Relaxed structures: Cs3AuI2

In Cs3AuI2, every I atom was replaced by Cl or Br. Each began in the structure of Cs3AuI2, and the atoms and the lattice relaxed within its symmetry.

Cs3AuI2 (I4/mmm), relaxed in r2SCAN+rVV10 (our DFT code):
{"group": "I4/mmm", "cell": {"a": 5.332, "c": 22.488}, "sites": [["Au", "2b", 0, 0, 0.5], ["Cs", "2a", 0, 0, 0], ["Cs", "4e", 0, 0, 0.3391], ["I", "4e", 0, 0, 0.1683]]}

Cs3AuI2 (I4/mmm), relaxed in mBEEF (VASP):
{"group": "I4/mmm", "cell": {"a": 5.494, "c": 23.218}, "sites": [["Au", "2b", 0, 0, 0.5], ["Cs", "2a", 0, 0, 0], ["Cs", "4e", 0, 0, 0.337], ["I", "4e", 0, 0, 0.1671]]}

Cs3AuCl2 (I4/mmm), relaxed in r2SCAN+rVV10 (our DFT code):
{"group": "I4/mmm", "cell": {"a": 4.941, "c": 20.976}, "sites": [["Au", "2b", 0, 0, 0.5], ["Cl", "4e", 0, 0, 0.1661], ["Cs", "2a", 0, 0, 0], ["Cs", "4e", 0, 0, 0.3307]]}

Cs3AuCl2 (I4/mmm), relaxed in mBEEF (VASP):
{"group": "I4/mmm", "cell": {"a": 5.087, "c": 21.593}, "sites": [["Au", "2b", 0, 0, 0.5], ["Cl", "4e", 0, 0, 0.1671], ["Cs", "2a", 0, 0, 0], ["Cs", "4e", 0, 0, 0.3297]]}

Cs3AuCl2 (I4/mmm), relaxed in rev-vdW-DF2 (CP2K):
{"group": "I4/mmm", "cell": {"a": 5.011, "c": 21.266}, "sites": [["Au", "2b", 0, 0, 0.5], ["Cl", "4e", 0, 0, 0.1664], ["Cs", "2a", 0, 0, 0], ["Cs", "4e", 0, 0, 0.3301]]}

Cs3AuBr2 (I4/mmm), relaxed in r2SCAN+rVV10 (our DFT code):
{"group": "I4/mmm", "cell": {"a": 5.088, "c": 21.589}, "sites": [["Au", "2b", 0, 0, 0.5], ["Br", "4e", 0, 0, 0.1666], ["Cs", "2a", 0, 0, 0], ["Cs", "4e", 0, 0, 0.3338]]}

Cs3AuBr2 (I4/mmm), relaxed in mBEEF (VASP):
{"group": "I4/mmm", "cell": {"a": 5.238, "c": 22.241}, "sites": [["Au", "2b", 0, 0, 0.5], ["Br", "4e", 0, 0, 0.1669], ["Cs", "2a", 0, 0, 0], ["Cs", "4e", 0, 0, 0.3324]]}

Cs3AuBr2 (I4/mmm), relaxed in rev-vdW-DF2 (CP2K):
{"group": "I4/mmm", "cell": {"a": 5.163, "c": 21.92}, "sites": [["Au", "2b", 0, 0, 0.5], ["Br", "4e", 0, 0, 0.1667], ["Cs", "2a", 0, 0, 0], ["Cs", "4e", 0, 0, 0.3329]]}

Cs3AuBr2 (I4/mmm), held on the lattice of Cs3AuI2, relaxed in r2SCAN (our DFT code):
{"group": "I4/mmm", "cell": {"a": 5.417, "c": 22.859}, "sites": [["Au", "2b", 0, 0, 0.5], ["Br", "4e", 0, 0, 0.1666], ["Cs", "2a", 0, 0, 0], ["Cs", "4e", 0, 0, 0.3327]]}

Cs3AuBr2 (I4/mmm), held on the lattice of Cs3AuI2, relaxed in r2SCAN+rVV10 (our DFT code):
{"group": "I4/mmm", "cell": {"a": 5.332, "c": 22.487}, "sites": [["Au", "2b", 0, 0, 0.5], ["Br", "4e", 0, 0, 0.1665], ["Cs", "2a", 0, 0, 0], ["Cs", "4e", 0, 0, 0.3331]]}

Cs3AuBr2 (I4/mmm), held on the lattice of Cs3AuI2, relaxed in mBEEF (VASP):
{"group": "I4/mmm", "cell": {"a": 5.494, "c": 23.219}, "sites": [["Au", "2b", 0, 0, 0.5], ["Br", "4e", 0, 0, 0.1672], ["Cs", "2a", 0, 0, 0], ["Cs", "4e", 0, 0, 0.3315]]}

Cs3AuBr2 (I4/mmm), held on the lattice of Cs3AuI2, relaxed in rev-vdW-DF2 (CP2K):
{"group": "I4/mmm", "cell": {"a": 5.403, "c": 22.83}, "sites": [["Au", "2b", 0, 0, 0.5], ["Br", "4e", 0, 0, 0.1669], ["Cs", "2a", 0, 0, 0], ["Cs", "4e", 0, 0, 0.3321]]}
